Computed properties of HfCoC2 (P4/nmm)

This crystal was built from ScCoC2 (P4/nmm) by replacing Sc by Hf.

Structure relaxed by r2SCAN in the program VASP. Also run on that structure: the hybrid HSE06 (VASP). Relaxed separately: PBEsol (VASP) and the machine-learned potential MACE-MPA-0.

Computing times, on virtual CPUs of a shared AMD EPYC server
Method | k-points | One run
r2SCAN (VASP) | 12×12×6 | 4.2 min on 6 CPUs
PBEsol (VASP) | 12×12×6 | 2.1 min on 2 CPUs
revTPSS (VASP) | 12×12×6 | 16 min on 2 CPUs
HSE06 (VASP) | 10×10×6 | 51 min on 16 CPUs
MACE-MPA-0 | n/a | under 1 s on 1 CPU
One run is the wall time to compute the 8-atom cell from scratch, at fixed geometry with those k-points, plus any analysis of its bands, orbitals and charges, which differs between methods. HSE06 (VASP) takes its exact exchange from every second k-point along each axis.

The properties listed below are for a state with no moment on Co. The formation energy's elemental references include diamond-cubic C. Optical values are for the mean permittivity over polarisations, from direct transitions, broadened by 0.1 eV or more, and lack excitons, local fields and phonons. They have a k-mesh of their own (20×20×10), which can leave them a few per cent off. Free electrons have Gaussian fillings of 0.2 eV here, and an assumed damping of 0.1 eV. In tests on known metals, the reflectance of orange or red light was typically 5 points off, but up to 30 in coloured ones such as copper and gold. In tests on known crystals, the index and extinction at 193 nm were typically 0.1 off, and at times 0.6. HSE06 tends to make a metal's bands too wide and its moments too large, so a GGA is often nearer to measurement. The density of states is a broadened average over interpolated bands, and can be 20% or more from the value at the Fermi level itself.

The crystal is tetragonal (P4/nmm). Its primitive cell in fractional coordinates:
a, b, c = 3.325, 3.325, 7.133 Å; α, β, γ = 90°, 90°, 90°
C 0.5 0 0.6424
C 0 0.5 0.3576
C 0.5 0 0.8459
C 0 0.5 0.1541
Hf 0.5 0 0.3356
Hf 0 0.5 0.6644
Co 0 0 0
Co 0.5 0.5 0

At 0 K, MACE-MPA-0 finds no imaginary vibration in a supercell of 32 atoms.

Property | Method and value
Formation energy (eV/atom) | r2SCAN gives −0.385, PBEsol gives −0.420, MACE-MPA-0 gives −0.338
Volume per atom (Å³) | r2SCAN gives 9.86, PBEsol gives 9.72, MACE-MPA-0 gives 10.02
Reflectance at 589 nm (%) | r2SCAN gives 46.0, PBEsol gives 50.4
Refractive index at 589 nm | r2SCAN gives 3.40, PBEsol gives 3.38
Extinction coefficient at 193 nm | r2SCAN gives 2.13, PBEsol gives 2.13
Bulk modulus (GPa) | MACE-MPA-0 gives 250
Density of states at E_F (states/eV per atom) | r2SCAN gives 0.42, HSE06 gives 0.29, PBEsol gives 0.44

It has no band gap in r2SCAN, and the states at the Fermi level are mainly Co d. It has none in HSE06 either. In GPAW, PBEsol gives an extinction coefficient at 193 nm of 1.86 (while in VASP it gives 2.13).